Relaxed structures: InGaAs2

The crystal structure of InGaAs2 was changed from Cm to P-4m2 or R3m. The composition was held, and the atoms and the lattice relaxed within each structure's symmetry.

InGaAs2 (Cm), relaxed in PBE+D3 (GPAW):
{"group": "Cm", "cell": {"a": 13.874, "b": 4.185, "c": 7.272, "beta": 99.9}, "sites": [["As", "2a", 0.0589, 0.5, 0.1994], ["As", "2a", 0.0661, 0, 0.6754], ["As", "2a", 0.3041, 0.5, 0.922], ["As", "2a", 0.3207, 0, 0.4547], ["Ga", "2a", 0.0026, 0.5, 0.5047], ["Ga", "2a", 0.2483, 0, 0.7449], ["In", "2a", 0.2519, 0.5, 0.2551], ["In", "2a", 0.4974, 0.5, 0.9939]]}

InGaAs2 (P-4m2), relaxed in PBE+D3 (GPAW):
{"group": "P-4m2", "cell": {"a": 4.184, "c": 5.948}, "sites": [["As", "2g", 0, 0.5, 0.2322], ["Ga", "1b", 0.5, 0.5, 0], ["In", "1d", 0, 0, 0.5]]}

InGaAs2 (R3m), relaxed in PBE+D3 (GPAW):
{"group": "R3m", "cell": {"a": 4.19, "c": 20.586}, "sites": [["As", "3a", 0, 0, 0.0047], ["As", "3a", 0, 0, 0.4958], ["Ga", "3a", 0, 0, 0.125], ["In", "3a", 0, 0, 0.6244]]}
